Relaxed structures: Lu2BiSbO6

Biaxial strain was applied to Lu2BiSbO6 in the (0001) plane. Positive strain is tensile. The atoms and the rest of the lattice relaxed, so that the only stress is the imposed one.

Lu2BiSbO6 (R3), relaxed in PBEsol (our DFT code):
{"group": "R3", "cell": {"a": 5.964, "c": 14.93}, "sites": [["Bi", "3a", 0, 0, 0.7077], ["Lu", "3a", 0, 0, 0.4998], ["Lu", "3a", 0, 0, 0.9954], ["O", "9b", 0.0365, 0.4405, 0.2742], ["O", "9b", 0.0441, 0.6037, 0.7774], ["Sb", "3a", 0, 0, 0.2004]]}

Lu2BiSbO6 (R3), -1% biaxial strain in the (0001) plane, relaxed in PBEsol (our DFT code):
{"group": "R3", "cell": {"a": 5.905, "c": 14.971}, "sites": [["Bi", "3a", 0, 0, 0.7087], ["Lu", "3a", 0, 0, 0.5002], ["Lu", "3a", 0, 0, 0.9958], ["O", "9b", 0.036, 0.4331, 0.2737], ["O", "9b", 0.0438, 0.6098, 0.777], ["Sb", "3a", 0, 0, 0.2014]]}

Lu2BiSbO6 (R3), -1% biaxial strain in the (0001) plane, relaxed in r2SCAN (our DFT code):
{"group": "R3", "cell": {"a": 6.035, "c": 15.523}, "sites": [["Bi", "3a", 0, 0, 0.7012], ["Lu", "3a", 0, 0, 0.5024], ["Lu", "3a", 0, 0, 0.9977], ["O", "9b", 0.0344, 0.4775, 0.2761], ["O", "9b", 0.04, 0.5649, 0.7784], ["Sb", "3a", 0, 0, 0.1933]]}

Lu2BiSbO6 (R3), -1% biaxial strain in the (0001) plane, relaxed in MS-B86bl (VASP):
{"group": "R3", "cell": {"a": 6.084, "c": 15.897}, "sites": [["Bi", "3a", 0, 0, 0.6988], ["Lu", "3a", 0, 0, 0.5035], ["Lu", "3a", 0, 0, 0.9997], ["O", "9b", 0.0317, 0.4815, 0.2762], ["O", "9b", 0.0383, 0.5587, 0.7786], ["Sb", "3a", 0, 0, 0.1917]]}

Lu2BiSbO6 (R3), -0.5% biaxial strain in the (0001) plane, relaxed in PBEsol (our DFT code):
{"group": "R3", "cell": {"a": 5.935, "c": 14.945}, "sites": [["Bi", "3a", 0, 0, 0.7082], ["Lu", "3a", 0, 0, 0.5], ["Lu", "3a", 0, 0, 0.9956], ["O", "9b", 0.0363, 0.4366, 0.274], ["O", "9b", 0.044, 0.607, 0.7772], ["Sb", "3a", 0, 0, 0.2009]]}

Lu2BiSbO6 (R3), -0.5% biaxial strain in the (0001) plane, relaxed in r2SCAN (our DFT code):
{"group": "R3", "cell": {"a": 6.066, "c": 15.547}, "sites": [["Bi", "3a", 0, 0, 0.2994], ["Lu", "3a", 0, 0, 0.0022], ["Lu", "3a", 0, 0, 0.4976], ["O", "9b", 0.1511, 0.7781, 0.5548], ["O", "9b", 0.1528, 0.3677, 0.057], ["Sb", "3a", 0, 0, 0.8072]]}

Lu2BiSbO6 (R3), -0.5% biaxial strain in the (0001) plane, relaxed in MS-B86bl (VASP):
{"group": "R3", "cell": {"a": 6.114, "c": 15.915}, "sites": [["Bi", "3a", 0, 0, 0.6981], ["Lu", "3a", 0, 0, 0.5031], ["Lu", "3a", 0, 0, 0], ["O", "9b", 0.0315, 0.492, 0.2764], ["O", "9b", 0.0382, 0.5474, 0.7788], ["Sb", "3a", 0, 0, 0.1914]]}

Lu2BiSbO6 (R3), +0.5% biaxial strain in the (0001) plane, relaxed in PBEsol (our DFT code):
{"group": "R3", "cell": {"a": 5.994, "c": 14.924}, "sites": [["Bi", "3a", 0, 0, 0.2929], ["Lu", "3a", 0, 0, 0.0046], ["Lu", "3a", 0, 0, 0.5003], ["O", "9b", 0.1107, 0.7333, 0.5557], ["O", "9b", 0.1113, 0.37, 0.0589], ["Sb", "3a", 0, 0, 0.8002]]}

Lu2BiSbO6 (R3), +1% biaxial strain in the (0001) plane, relaxed in PBEsol (our DFT code) (doubtful):
{"group": "R3", "cell": {"a": 6.024, "c": 14.924}, "sites": [["Bi", "3a", 0, 0, 0.2934], ["Lu", "3a", 0, 0, 0.0047], ["Lu", "3a", 0, 0, 0.5004], ["O", "9b", 0.1148, 0.7374, 0.5556], ["O", "9b", 0.1158, 0.3701, 0.0586], ["Sb", "3a", 0, 0, 0.8008]]}

Lu2BiSbO6 (R3), +1% biaxial strain in the (0001) plane, other dimensions held, relaxed in PBEsol (our DFT code):
{"group": "R3", "cell": {"a": 6.024, "c": 14.929}, "sites": [["Bi", "3a", 0, 0, 0.2935], ["Lu", "3a", 0, 0, 0.0047], ["Lu", "3a", 0, 0, 0.5004], ["O", "9b", 0.1148, 0.7375, 0.5556], ["O", "9b", 0.1158, 0.3701, 0.0586], ["Sb", "3a", 0, 0, 0.8008]]}
